Relaxed structures: RuIrO4

In RuIrO4, a fraction x of the Ru atoms was replaced by Ti. Every composition used one cell of 12 atoms with 2 of these sites, and the atoms and the lattice relaxed.

RuIrO4 (I41md), relaxed in r2SCAN+D3(BJ) (our DFT code):
{"group": "I4_1md", "cell": {"a": 6.323, "c": 6.266}, "sites": [["Ir", "4a", 0, 0, 0.248], ["O", "8b", 0, 0.1921, 0.4996], ["O", "8b", 0, 0.1934, 0.9984], ["Ru", "4a", 0, 0, 0.7499]]}

RuIrO4 (I41md), relaxed in MS-PBEl (VASP):
{"group": "I4_1md", "cell": {"a": 6.379, "c": 6.298}, "sites": [["Ir", "4a", 0, 0, 0.2476], ["O", "8b", 0, 0.1924, 0.4993], ["O", "8b", 0, 0.1936, 0.9987], ["Ru", "4a", 0, 0, 0.7502]]}

RuIrO4 (I41md), relaxed in BLYP (SIESTA):
{"group": "I4_1md", "cell": {"a": 6.476, "c": 6.387}, "sites": [["Ir", "4a", 0, 0, 0.2478], ["O", "8b", 0, 0.1925, 0.4996], ["O", "8b", 0, 0.1935, 0.9984], ["Ru", "4a", 0, 0, 0.7501]]}

TiRuIr2O8 (Imm2), relaxed in PBEsol (our DFT code):
{"group": "Imm2", "cell": {"a": 6.368, "b": 6.413, "c": 6.153}, "sites": [["Ir", "2a", 0, 0, 0.2472], ["Ir", "2b", 0, 0.5, 0.4984], ["O", "4c", 0.1932, 0.5, 0.2487], ["O", "4c", 0.1943, 0.5, 0.7506], ["O", "4d", 0, 0.1949, 0.5035], ["O", "4d", 0, 0.1969, 0.9946], ["Ru", "2b", 0, 0.5, 0.9997], ["Ti", "2a", 0, 0, 0.7478]]}

TiRuIr2O8 (Imm2), relaxed in r2SCAN+D3(BJ) (our DFT code):
{"group": "Imm2", "cell": {"a": 6.367, "b": 6.409, "c": 6.173}, "sites": [["Ir", "2a", 0, 0, 0.2471], ["Ir", "2b", 0, 0.5, 0.4986], ["O", "4c", 0.1941, 0.5, 0.2494], ["O", "4c", 0.1942, 0.5, 0.7502], ["O", "4d", 0, 0.1943, 0.5037], ["O", "4d", 0, 0.1967, 0.9945], ["Ru", "2b", 0, 0.5, 0.9997], ["Ti", "2a", 0, 0, 0.7468]]}

TiRuIr2O8 (Imm2), relaxed in MS-PBEl (VASP):
{"group": "Imm2", "cell": {"a": 6.431, "b": 6.471, "c": 6.207}, "sites": [["Ir", "2a", 0, 0, 0.2467], ["Ir", "2b", 0, 0.5, 0.4983], ["O", "4c", 0.194, 0.5, 0.2496], ["O", "4c", 0.1946, 0.5, 0.7496], ["O", "4d", 0, 0.1945, 0.5032], ["O", "4d", 0, 0.1972, 0.9945], ["Ru", "2b", 0, 0.5, 0.0001], ["Ti", "2a", 0, 0, 0.749]]}

TiRuIr2O8 (Imm2), relaxed in HSE06 (our DFT code):
{"group": "Imm2", "cell": {"a": 6.348, "b": 6.406, "c": 6.145}, "sites": [["Ir", "2a", 0, 0, 0.2463], ["Ir", "2b", 0, 0.5, 0.5005], ["O", "4c", 0.1943, 0.5, 0.2502], ["O", "4c", 0.1951, 0.5, 0.7503], ["O", "4d", 0, 0.1929, 0.504], ["O", "4d", 0, 0.199, 0.9949], ["Ru", "2b", 0, 0.5, 0.0012], ["Ti", "2a", 0, 0, 0.7407]]}

TiRuIr2O8 (Imm2), relaxed in BLYP (SIESTA):
{"group": "Imm2", "cell": {"a": 6.518, "b": 6.556, "c": 6.29}, "sites": [["Ir", "2a", 0, 0, 0.2469], ["Ir", "2b", 0, 0.5, 0.4982], ["O", "4c", 0.1943, 0.5, 0.2493], ["O", "4c", 0.1946, 0.5, 0.7502], ["O", "4d", 0, 0.1943, 0.5049], ["O", "4d", 0, 0.1961, 0.993], ["Ru", "2b", 0, 0.5, 0.0004], ["Ti", "2a", 0, 0, 0.7474]]}

TiIrO4 (I41md), relaxed in PBEsol (our DFT code):
{"group": "I4_1md", "cell": {"a": 6.542, "c": 5.892}, "sites": [["Ir", "4a", 0, 0, 0.2488], ["O", "8b", 0, 0.199, 0.9929], ["O", "8b", 0, 0.2029, 0.5052], ["Ti", "4a", 0, 0, 0.7491]]}

TiIrO4 (I41md), relaxed in r2SCAN+D3(BJ) (our DFT code):
{"group": "I4_1md", "cell": {"a": 6.493, "c": 5.991}, "sites": [["Ir", "4a", 0, 0, 0.2484], ["O", "8b", 0, 0.1991, 0.5038], ["O", "8b", 0, 0.1992, 0.9913], ["Ti", "4a", 0, 0, 0.7554]]}

TiIrO4 (I41md), relaxed in MS-PBEl (VASP):
{"group": "I4_1md", "cell": {"a": 6.57, "c": 6.013}, "sites": [["Ir", "4a", 0, 0, 0.2482], ["O", "8b", 0, 0.1989, 0.9918], ["O", "8b", 0, 0.2, 0.504], ["Ti", "4a", 0, 0, 0.7541]]}

TiIrO4 (I41md), relaxed in HSE06 (our DFT code):
{"group": "I4_1md", "cell": {"a": 6.466, "c": 6.007}, "sites": [["Ir", "4a", 0, 0, 0.2492], ["O", "8b", 0, 0.1981, 0.5026], ["O", "8b", 0, 0.1992, 0.9902], ["Ti", "4a", 0, 0, 0.759]]}

TiIrO4 (I41md), relaxed in BLYP (SIESTA):
{"group": "I4_1md", "cell": {"a": 6.622, "c": 6.134}, "sites": [["Ir", "4a", 0, 0, 0.2479], ["O", "8b", 0, 0.1978, 0.5043], ["O", "8b", 0, 0.1988, 0.9892], ["Ti", "4a", 0, 0, 0.759]]}
